Computed properties of CsBeBr3 (Cmc21)

The starting structure is a calculated one from the Alexandria database (agm005725005).

Method
Structure relaxed by r2SCAN in the program VASP. Relaxed separately: the hybrid HSE06 (VASP), PBEsol (VASP) and the machine-learned potential MACE-MPA-0.

Computing times, on virtual CPUs of a shared Intel Xeon server
Method | k-points | One run
r2SCAN (VASP) | 4×4×4 | not given
r2SCAN (GPAW) | 4×4×4 | 6.5 min on 6 CPUs
PBEsol (VASP) | 4×4×4 | not given
TM (VASP) | 4×4×4 | not given
HSE06 (VASP) | 3×3×3 | not given
N12-SX (VASP) | 2×2×3 | not given
MACE-MPA-0 | n/a | under 1 s on 1 CPU
One run is the wall time to compute the 10-atom cell from scratch, at fixed geometry with those k-points, plus any analysis of its bands, orbitals and charges, which differs between methods. Semilocal runs correct the energies, forces and stresses of HSE06 (VASP) for a coarse k-mesh, and a single run's time leaves them out.

The formation energy's elemental references include the Br2 molecule. The HSE06 k-mesh is coarse, which can put its gap about 0.05 eV off.

Structure
The crystal is orthorhombic (Cmc21). Its primitive cell in fractional coordinates:
a, b, c = 8.049, 8.049, 6.286 Å; α, β, γ = 90°, 90°, 124.15°
Be 0.5731 0.4269 0.0872
Be 0.4269 0.5731 0.5872
Br 0.5723 0.4277 0.4552
Br 0.4277 0.5723 0.9552
Br 0.8847 0.6005 0.9989
Br 0.1153 0.3995 0.4989
Br 0.3995 0.1153 0.9989
Br 0.6005 0.8847 0.4989
Cs 0.8692 0.1308 0.996
Cs 0.1308 0.8692 0.496

Cs has 8 Br at 3.68 to 3.87 Å; Be has 4 Br at 2.15 to 2.31 Å.

Stability
At 0 K, PBEsol finds almost no stiffness against one strain.

Properties
Property | r2SCAN | HSE06 | PBEsol | MACE-MPA-0
Band gap (eV) | 5.31 | 5.71 | 4.55 | n/a
Formation energy (eV/atom) | −1.682 | −1.563 | −1.514 | −1.536
Volume per atom (Å³) | 33.70 | 36.35 | 32.74 | 37.83
Mean static permittivity | n/a | n/a | 5.9 | n/a
Harmonic-mean electron mass (m_e) | 0.360 | n/a | 0.340 | n/a
Harmonic-mean hole mass (m_e) | 1.72 | n/a | 1.54 | n/a

In r2SCAN the gap is indirect; the valence edge is mainly Br p; the conduction edge is mainly Br s and Cs s.